Relaxed structures: Cs2TiF4Cl2

Biaxial strain was applied to Cs2TiF4Cl2 in the (001) plane. Positive strain is tensile. Indices refer to the conventional cell of the ordered crystal (C2/m). The atoms and the rest of the lattice relaxed, so that the only stress is the imposed one.

Cs2TiF4Cl2 (C2/m), -1.6% biaxial strain in the (001) plane, relaxed in PBEsol (doubtful):
{"group": "C2/m", "cell": {"a": 11.067, "b": 6.743, "c": 7.229, "beta": 119.63}, "sites": [["Cl", "4i", 0.2341, 0, 0.2855], ["Cs", "4i", 0.2302, 0.5, 0.2064], ["F", "8j", 0.0462, 0.1959, 0.8658], ["Ti", "2a", 0, 0, 0]]}

Cs2TiF4Cl2 (C2/m), -0.8% biaxial strain in the (001) plane, relaxed in PBEsol (doubtful):
{"group": "C2/m", "cell": {"a": 11.157, "b": 6.797, "c": 7.169, "beta": 119.98}, "sites": [["Cl", "4i", 0.2334, 0, 0.2881], ["Cs", "4i", 0.2299, 0.5, 0.2011], ["F", "8j", 0.0455, 0.1941, 0.8641], ["Ti", "2a", 0, 0, 0]]}

Cs2TiF4Cl2 (C2/m), +0.8% biaxial strain in the (001) plane, relaxed in PBEsol:
{"group": "C2/m", "cell": {"a": 11.337, "b": 6.907, "c": 7.122, "beta": 120.85}, "sites": [["Cl", "4i", 0.2344, 0, 0.2896], ["Cs", "4i", 0.2319, 0.5, 0.1986], ["F", "8j", 0.0426, 0.1908, 0.8611], ["Ti", "2a", 0, 0, 0]]}

Cs2TiF4Cl2 (C2/m), +1.6% biaxial strain in the (001) plane, relaxed in PBEsol:
{"group": "C2/m", "cell": {"a": 11.427, "b": 6.962, "c": 7.099, "beta": 121.15}, "sites": [["Cl", "4i", 0.2337, 0, 0.2914], ["Cs", "4i", 0.2321, 0.5, 0.1955], ["F", "8j", 0.0422, 0.1893, 0.8607], ["Ti", "2a", 0, 0, 0]]}

Cs2TiF4Cl2 (C2/m), +1.6% biaxial strain in the (001) plane, other dimensions held, relaxed in PBEsol (doubtful):
{"group": "C2/m", "cell": {"a": 11.427, "b": 6.962, "c": 7.179, "beta": 120.71}, "sites": [["Cl", "4i", 0.2307, 0, 0.2917], ["Cs", "4i", 0.2315, 0.5, 0.1954], ["F", "8j", 0.0452, 0.1894, 0.8657], ["Ti", "2a", 0, 0, 0]]}
